Relaxed structures: Hf4In2BN

In Hf4In2BN, one In atom in 8 was replaced by Si, Zn or Pb. All runs used one cell of 32 atoms, in which the atoms and the lattice relaxed.

Si substituting for In in Hf4In2BN (P-3m1), 1 in 8, relaxed in r2SCAN:
{"group": "P3m1", "cell": {"a": 6.681, "c": 14.548}, "sites": [["B", "1c", "2/3", "1/3", 0.995], ["B", "3d", 0.1661, 0.3322, 0.9975], ["Hf", "1a", 0, 0, 0.0847], ["Hf", "1a", 0, 0, 0.4216], ["Hf", "1b", "1/3", "2/3", 0.5812], ["Hf", "1b", "1/3", "2/3", 0.9122], ["Hf", "3d", 0.3292, 0.1646, 0.908], ["Hf", "3d", 0.3309, 0.1655, 0.5867], ["Hf", "3d", 0.5006, 0.0012, 0.4219], ["Hf", "3d", 0.5011, 0.0021, 0.0838], ["In", "1b", "1/3", "2/3", 0.255], ["In", "3d", 0.0085, 0.5042, 0.746], ["In", "3d", 0.3337, 0.1669, 0.2552], ["N", "1c", "2/3", "1/3", 0.5041], ["N", "3d", 0.1654, 0.3309, 0.5027], ["Si", "1a", 0, 0, 0.741]]}

Si substituting for In in Hf4In2BN (P-3m1), 1 in 8, relaxed in PBEsol:
{"group": "P3m1", "cell": {"a": 6.631, "c": 14.461}, "sites": [["B", "1c", "2/3", "1/3", 0.9949], ["B", "3d", 0.1661, 0.3322, 0.9975], ["Hf", "1a", 0, 0, 0.0852], ["Hf", "1a", 0, 0, 0.4216], ["Hf", "1b", "1/3", "2/3", 0.5812], ["Hf", "1b", "1/3", "2/3", 0.9118], ["Hf", "3d", 0.329, 0.1645, 0.9076], ["Hf", "3d", 0.3307, 0.1654, 0.5864], ["Hf", "3d", 0.5006, 0.0013, 0.422], ["Hf", "3d", 0.5011, 0.0021, 0.0843], ["In", "1b", "1/3", "2/3", 0.2548], ["In", "3d", 0.0074, 0.5037, 0.746], ["In", "3d", 0.3335, 0.1668, 0.2551], ["N", "1c", "2/3", "1/3", 0.5042], ["N", "3d", 0.1656, 0.3312, 0.5026], ["Si", "1a", 0, 0, 0.7421]]}

Si substituting for In in Hf4In2BN (P-3m1), 1 in 8, relaxed in HSE06:
{"group": "P3m1", "cell": {"a": 6.686, "c": 14.583}, "sites": [["B", "1c", "2/3", "1/3", 0.9952], ["B", "3d", 0.1661, 0.3323, 0.9974], ["Hf", "1a", 0, 0, 0.0843], ["Hf", "1a", 0, 0, 0.4221], ["Hf", "1b", "1/3", "2/3", 0.581], ["Hf", "1b", "1/3", "2/3", 0.9123], ["Hf", "3d", 0.3294, 0.1647, 0.9083], ["Hf", "3d", 0.3312, 0.1656, 0.5862], ["Hf", "3d", 0.5006, 0.0011, 0.4223], ["Hf", "3d", 0.501, 0.0021, 0.0835], ["In", "1b", "1/3", "2/3", 0.2551], ["In", "3d", 0.0084, 0.5042, 0.7459], ["In", "3d", 0.3335, 0.1667, 0.2554], ["N", "1c", "2/3", "1/3", 0.5041], ["N", "3d", 0.1656, 0.3311, 0.5028], ["Si", "1a", 0, 0, 0.7408]]}

Zn substituting for In in Hf4In2BN (P-3m1), 1 in 8, relaxed in r2SCAN:
{"group": "P3m1", "cell": {"a": 6.674, "c": 14.674}, "sites": [["B", "1c", "2/3", "1/3", 0.997], ["B", "3d", 0.1666, 0.3331, 0.9993], ["Hf", "1a", 0, 0, 0.0861], ["Hf", "1a", 0, 0, 0.4201], ["Hf", "1b", "1/3", "2/3", 0.5813], ["Hf", "1b", "1/3", "2/3", 0.9129], ["Hf", "3d", 0.3287, 0.1643, 0.9109], ["Hf", "3d", 0.3291, 0.1645, 0.5829], ["Hf", "3d", 0.5004, 0.0007, 0.4207], ["Hf", "3d", 0.5006, 0.0012, 0.0853], ["In", "1b", "1/3", "2/3", 0.2551], ["In", "3d", 0.0023, 0.5011, 0.7449], ["In", "3d", 0.334, 0.167, 0.2554], ["N", "1c", "2/3", "1/3", 0.5027], ["N", "3d", 0.1667, 0.3334, 0.5011], ["Zn", "1a", 0, 0, 0.7431]]}

Zn substituting for In in Hf4In2BN (P-3m1), 1 in 8, relaxed in PBEsol:
{"group": "P3m1", "cell": {"a": 6.625, "c": 14.582}, "sites": [["B", "1c", "2/3", "1/3", 0.9969], ["B", "3d", 0.1665, 0.3331, 0.9993], ["Hf", "1a", 0, 0, 0.0866], ["Hf", "1a", 0, 0, 0.4203], ["Hf", "1b", "1/3", "2/3", 0.5811], ["Hf", "1b", "1/3", "2/3", 0.9125], ["Hf", "3d", 0.3285, 0.1643, 0.9105], ["Hf", "3d", 0.3294, 0.1647, 0.5828], ["Hf", "3d", 0.5004, 0.0008, 0.4208], ["Hf", "3d", 0.5006, 0.0013, 0.0858], ["In", "1b", "1/3", "2/3", 0.255], ["In", "3d", 0.0024, 0.5012, 0.745], ["In", "3d", 0.3338, 0.1669, 0.2553], ["N", "1c", "2/3", "1/3", 0.5027], ["N", "3d", 0.1667, 0.3334, 0.5011], ["Zn", "1a", 0, 0, 0.743]]}

Zn substituting for In in Hf4In2BN (P-3m1), 1 in 8, relaxed in HSE06:
{"group": "P3m1", "cell": {"a": 6.68, "c": 14.726}, "sites": [["B", "1c", "2/3", "1/3", 0.9975], ["B", "3d", 0.1666, 0.3332, 0.9995], ["Hf", "1a", 0, 0, 0.086], ["Hf", "1a", 0, 0, 0.4203], ["Hf", "1b", "1/3", "2/3", 0.5808], ["Hf", "1b", "1/3", "2/3", 0.9133], ["Hf", "3d", 0.3293, 0.1646, 0.582], ["Hf", "3d", 0.3293, 0.1646, 0.9117], ["Hf", "3d", 0.5003, 0.0006, 0.4209], ["Hf", "3d", 0.5005, 0.001, 0.0853], ["In", "1b", "1/3", "2/3", 0.2553], ["In", "3d", 0.0015, 0.5008, 0.7446], ["In", "3d", 0.3338, 0.1669, 0.2555], ["N", "1c", "2/3", "1/3", 0.5023], ["N", "3d", 0.1668, 0.3336, 0.5008], ["Zn", "1a", 0, 0, 0.7435]]}

Pb substituting for In in Hf4In2BN (P-3m1), 1 in 8, relaxed in r2SCAN:
{"group": "P3m1", "cell": {"a": 6.705, "c": 14.698}, "sites": [["B", "1c", "2/3", "1/3", 0.001], ["B", "3d", 0.1664, 0.3329, 0.9994], ["Hf", "1a", 0, 0, 0.0857], ["Hf", "1a", 0, 0, 0.4201], ["Hf", "1b", "1/3", "2/3", 0.58], ["Hf", "1b", "1/3", "2/3", 0.9137], ["Hf", "3d", 0, 0.5, 0.4196], ["Hf", "3d", 0.0008, 0.5004, 0.0863], ["Hf", "3d", 0.3362, 0.1681, 0.5803], ["Hf", "3d", 0.3365, 0.1683, 0.9142], ["In", "1b", "1/3", "2/3", 0.2551], ["In", "3d", 0.0019, 0.5009, 0.7453], ["In", "3d", 0.3324, 0.1662, 0.2549], ["N", "1c", "2/3", "1/3", 0.4995], ["N", "3d", 0.1664, 0.3329, 0.5], ["Pb", "1a", 0, 0, 0.7452]]}

Pb substituting for In in Hf4In2BN (P-3m1), 1 in 8, relaxed in PBEsol:
{"group": "P3m1", "cell": {"a": 6.655, "c": 14.61}, "sites": [["B", "1c", "2/3", "1/3", 0.0011], ["B", "3d", 0.1665, 0.333, 0.9995], ["Hf", "1a", 0, 0, 0.0861], ["Hf", "1a", 0, 0, 0.4201], ["Hf", "1b", "1/3", "2/3", 0.5799], ["Hf", "1b", "1/3", "2/3", 0.9133], ["Hf", "3d", 0, 0.5, 0.4196], ["Hf", "3d", 0.0008, 0.5004, 0.0867], ["Hf", "3d", 0.3359, 0.1679, 0.5802], ["Hf", "3d", 0.3365, 0.1683, 0.9138], ["In", "1b", "1/3", "2/3", 0.255], ["In", "3d", 0.0016, 0.5008, 0.7453], ["In", "3d", 0.3323, 0.1662, 0.2547], ["N", "1c", "2/3", "1/3", 0.4995], ["N", "3d", 0.1665, 0.333, 0.5], ["Pb", "1a", 0, 0, 0.7455]]}

Pb substituting for In in Hf4In2BN (P-3m1), 1 in 8, relaxed in HSE06:
{"group": "P3m1", "cell": {"a": 6.709, "c": 14.732}, "sites": [["B", "1c", "2/3", "1/3", 0.0008], ["B", "3d", 0.1664, 0.3329, 0.9994], ["Hf", "1a", 0, 0, 0.0854], ["Hf", "1a", 0, 0, 0.4206], ["Hf", "1b", "1/3", "2/3", 0.5796], ["Hf", "1b", "1/3", "2/3", 0.9139], ["Hf", "3d", 0.0007, 0.5003, 0.0859], ["Hf", "3d", 0.3362, 0.1681, 0.5801], ["Hf", "3d", 0.3363, 0.1681, 0.9142], ["Hf", "3d", 0.5, 0, 0.42], ["In", "1b", "1/3", "2/3", 0.2553], ["In", "3d", 0.0023, 0.5011, 0.7452], ["In", "3d", 0.3323, 0.1662, 0.255], ["N", "1c", "2/3", "1/3", 0.4996], ["N", "3d", 0.1664, 0.3329, 0.5001], ["Pb", "1a", 0, 0, 0.7449]]}
